Computed properties of Y4Ni4Ga (C2/m)

This crystal was derived from Y4Co4Ga (C2/m) by replacing Co by Ni.

How was it computed?
We optimised the atoms and lattice with plane-wave r2SCAN, keeping the symmetry. For comparison we relaxed it with PBEsol and the machine-learned potential SevenNet-0.

Computing times, on virtual CPUs of a shared AMD EPYC server
Method | k-points | One run
r2SCAN | 8×8×4 | 1.8 min on 1 CPU
PBEsol | 8×8×4 | 60 s on 1 CPU
r2SCAN+rVV10 | 8×8×4 | 63 s on 1 CPU
SevenNet-0 | n/a | under 1 s on 1 CPU
One run is the wall time to compute the 9-atom cell from scratch, at fixed geometry with those k-points, plus any analysis of its bands, orbitals and charges, which differs between methods.

The properties listed below are for a state with no moment on Ni. The density of states is a broadened average over interpolated bands, and can be 20% or more from the value at the Fermi level itself.

Where are the atoms?
The crystal is monoclinic (C2/m). Its primitive cell in POSCAR format:
Y4Ni4Ga
1.0
4.9546 -2.0277 -0.089
4.9546 2.0277 -0.089
-2.7385 0 8.6417
Ni Ga Y
4 1 4
Direct
0.4023 0.4023 0.3784
0.5977 0.5977 0.6216
0.4633 0.4633 0.1353
0.5367 0.5367 0.8647
0 0 0
0.1072 0.1072 0.3812
0.8928 0.8928 0.6188
0.2401 0.2401 0.8407
0.7599 0.7599 0.1593

What is known of its stability?
At 0 K, PBEsol finds no imaginary vibration at the zone centre.

What does the calculation predict?
Formation energy (eV/atom): r2SCAN gives −0.477, PBEsol gives −0.498, SevenNet-0 gives −0.522
Volume per atom (Å³): r2SCAN gives 19.18, PBEsol gives 18.61, SevenNet-0 gives 19.43
Bulk modulus (GPa): r2SCAN gives 90, PBEsol gives 93, SevenNet-0 gives 84
Density of states at E_F (states/eV per atom): r2SCAN gives 0.76, PBEsol gives 0.81
Shear modulus (GPa): r2SCAN gives 24, PBEsol gives 25, SevenNet-0 gives 15

It has no band gap in r2SCAN, and the states at the Fermi level are mainly Y d and Ni d. The hybrid HSE06 in a DFT program has no result, as it relaxes the crystal to another structure.